In4SnGeSi2O14 (Cm)

In4SnGeSi2O14 was built from In2GeSiO7 (Cm; itself made from In2Si2O7 by substitution) by replacing 50% of the Ge by Sn in an ordered pattern.

How was it computed?
We optimised the atoms and lattice with plane-wave PBEsol in VASP, keeping the symmetry. We then ran the hybrid PBE0@PBE (GPAW) on the result.

Computing times, on virtual CPUs of a shared server
Method | k-points | One run
PBEsol (VASP) | 4×3×3 | not given
LAK (VASP) | 4×3×3 | not given
PBE0@PBE (GPAW) | 2×2×2 | 3.2 min on 6 CPUs
One run is the wall time to compute the 22-atom cell from scratch, at fixed geometry with those k-points, plus any analysis of its bands, orbitals and charges, which differs between methods.

Where are the atoms?
The crystal is monoclinic (Cm). Its primitive cell in extended XYZ format, in Å:
22
Lattice="1.3475 0 6.4205 4.2959 -4.4247 -3.2575 4.2959 4.4247 -3.2575" pbc="T T T"
O 5.666 -1.716 -1.708
O 6.422 2.918 1.599
O 3.436 3.082 -1.749
O 4.22 -1.364 1.439
O 3.436 -3.082 -1.749
O 4.22 1.364 1.439
O 5.666 1.716 -1.708
O 6.422 -2.918 1.599
O 7.09 0 0.143
O 2.349 0 0.082
O 8.386 0 -2.51
O 4.599 0 3.95
O 5.729 0 -3.736
O 2.19 0 2.675
Si 6.779 0 -5.049
Si 3.26 0 1.406
Sn 6.597 0 -1.753
Ge 3.069 0 4.854
In 5.024 -2.745 -0.068
In 5.549 1.773 3.146
In 5.024 2.745 -0.068
In 5.549 -1.773 3.146

What is known of its stability?
At 0 K, the machine-learned potential SevenNet-l3i5 finds no imaginary vibration in a supercell of 44 atoms. Its PBEsol energy of mixing from In2GeSiO7 and In2SnSiO7 in the Cm structure is +8 meV/atom.

What does the calculation predict?
Property | PBEsol | PBE0@PBE
Band gap (eV) | 2.16 | 4.70
Formation energy (eV/atom) | −1.985 | n/a
Volume per atom (Å³) | 12.86 | n/a

In PBEsol the gap is nearly direct in this ordered cell; the valence edge is mainly O p; the conduction edge is mainly In s and O s.